Relaxed structures: YCrO3

Films of YCrO3 with (100) faces were cut to different thicknesses. Each has the bulk's composition, and bare surfaces. Indices refer to the conventional cell of the ordered crystal (Pnma). The in-plane lattice was held at the bulk's, and all atoms relaxed.

The (100) surface of YCrO3 (Pnma), 11.1 Å film, spin-polarized, not the ground state, relaxed in PBEsol (Quantum ESPRESSO):
40
Lattice="7.4907 0 0 0 5.1963 0 0 0 23.4687" pbc="T T F"
O 3.898 3.44 6.707
O 7.338 3.44 6.707
O 5.618 0.464 7.325
Y 1.873 2.702 7.353
Cr 3.855 5.048 7.649
Cr 7.381 5.048 7.649
O 1.873 4.833 7.699
Y 5.618 2.604 7.842
O 0.394 1.588 8.694
O 3.351 1.588 8.694
O 4.138 4.263 9.341
O 7.098 4.263 9.341
Y 1.873 0.184 9.939
O 5.618 2.057 10.096
Cr 3.762 2.615 10.325
Cr 7.474 2.615 10.325
O 1.873 3.188 10.465
Y 5.618 5.144 10.803
O 0.408 1.036 11.451
O 3.337 1.036 11.451
O 4.154 3.634 12.018
O 7.082 3.634 12.018
Y 1.873 2.546 12.666
O 5.618 0.59 13.003
Cr 0.017 0.017 13.144
Cr 3.728 0.017 13.144
O 1.873 4.655 13.372
Y 5.618 2.782 13.53
O 0.392 1.665 14.128
O 3.353 1.665 14.128
O 4.139 4.187 14.775
O 7.097 4.187 14.775
Y 1.873 0.005 15.627
O 5.618 2.235 15.77
Cr 0.109 2.45 15.819
Cr 3.636 2.45 15.819
Y 5.618 0.104 16.116
O 1.873 3.063 16.143
O 0.153 0.842 16.762
O 3.593 0.842 16.762
